Relaxed structures: BaZn3Ga

One point defect at a time was put into BaZn3Ga: Zn vacancy (4-fold site); Ga vacancy. The perfect cell has 25 atoms. Its lattice was held, and the atoms relaxed.

BaZn3Ga (I4mm), relaxed in r2SCAN+SOC:
{"group": "I4mm", "cell": {"a": 4.514, "c": 10.744}, "sites": [["Ba", "2a", 0, 0, 0.0006], ["Ga", "2a", 0, 0, 0.6268], ["Zn", "2a", 0, 0, 0.3749], ["Zn", "4b", 0, 0.5, 0.2481]]}

A neutral Zn vacancy (4-fold site) in BaZn3Ga (I4mm), 25-atom cell, relaxed in r2SCAN:
24
Lattice="-2.2581 6.7744 5.3702 -6.7744 -2.2581 5.3702 2.2581 -6.7744 5.3702" pbc="T T T"
Zn 0.016 -2.007 2.597
Zn -2.258 0 2.665
Zn -0.052 0.039 4.128
Ba -2.239 -2.139 5.611
Ba -2.277 2.139 5.611
Ga -0.099 -4.582 6.615
Ga -4.516 -4.516 6.644
Ga -4.418 4.582 6.615
Ga -4.704 0.012 6.965
Zn -2.274 -4.768 7.967
Zn -4.668 -2.355 8.009
Zn 0.09 -2.443 8.06
Zn -7.066 -0.041 8.083
Zn -4.606 2.443 8.06
Zn -2.246 -2.469 9.222
Zn -2.27 2.469 9.222
Zn -6.774 2.258 9.417
Zn -2.206 -6.813 9.498
Ba -4.443 -0.018 10.517
Ba -0.073 0.018 10.517
Ba -4.516 -4.516 10.755
Ga -6.587 -2.27 12.336
Zn -6.623 0.097 13.379
Zn -4.224 -2.217 13.453

A neutral Zn vacancy (4-fold site) in BaZn3Ga (I4mm), 25-atom cell, relaxed in PBEsol:
24
Lattice="-2.2456 6.7369 5.2368 -6.7369 -2.2456 5.2368 2.2456 -6.7369 5.2368" pbc="T T T"
Zn -0.038 -1.976 2.547
Zn -2.246 0 2.619
Zn -4.412 -0.029 4.108
Zn -0.08 0.029 4.108
Ba -2.244 -2.159 5.493
Ba -2.247 2.159 5.493
Ga -0.064 -4.58 6.391
Ga -4.427 4.58 6.391
Ga -4.491 -4.491 6.503
Ga -4.644 0.03 6.751
Zn -2.207 -4.761 7.784
Zn -4.71 -2.315 7.824
Zn 0.073 -2.467 7.853
Zn -7.002 -0.089 7.882
Zn -4.564 2.467 7.853
Zn -2.274 -2.445 8.986
Zn -2.217 2.445 8.986
Zn -6.737 2.246 9.168
Ba -4.413 0.005 10.221
Ba -0.078 -0.005 10.221
Ba -4.491 -4.491 10.491
Ga -6.584 -2.276 11.988
Zn -4.226 -2.156 13.119
Zn -6.518 0.07 13.061

A neutral Ga vacancy in BaZn3Ga (I4mm), 25-atom cell, relaxed in r2SCAN:
{"group": "I4", "cell": {"a": 10.099, "c": 10.74}, "sites": [["Ba", "2a", 0, 0, 0.9819], ["Ba", "8c", 0.085, 0.2819, 0.5115], ["Ga", "8c", 0.0812, 0.2975, 0.1163], ["Zn", "2a", 0, 0, 0.3238], ["Zn", "4b", 0, 0.5, 0.2526], ["Zn", "8c", 0.0924, 0.2999, 0.8747], ["Zn", "8c", 0.1141, 0.7906, 0.2418], ["Zn", "8c", 0.1234, 0.7626, 0.7699]]}

A neutral Ga vacancy in BaZn3Ga (I4mm), 25-atom cell, relaxed in PBEsol:
{"group": "I4", "cell": {"a": 10.043, "c": 10.474}, "sites": [["Ba", "2a", 0, 0, 0.9833], ["Ba", "8c", 0.0859, 0.2823, 0.5106], ["Ga", "8c", 0.0827, 0.2976, 0.1162], ["Zn", "2a", 0, 0, 0.328], ["Zn", "4b", 0, 0.5, 0.2527], ["Zn", "8c", 0.0932, 0.3006, 0.8749], ["Zn", "8c", 0.1133, 0.7915, 0.2429], ["Zn", "8c", 0.1205, 0.7683, 0.7682]]}

A neutral Ga vacancy in BaZn3Ga (I4mm), 25-atom cell, relaxed in r2SCAN+SOC:
{"group": "I4", "cell": {"a": 10.095, "c": 10.744}, "sites": [["Ba", "2a", 0, 0, 0.9818], ["Ba", "8c", 0.0849, 0.282, 0.5115], ["Ga", "8c", 0.0813, 0.2975, 0.1164], ["Zn", "2a", 0, 0, 0.3236], ["Zn", "4b", 0, 0.5, 0.2527], ["Zn", "8c", 0.0924, 0.3, 0.8748], ["Zn", "8c", 0.1141, 0.7905, 0.2417], ["Zn", "8c", 0.1235, 0.7625, 0.7699]]}
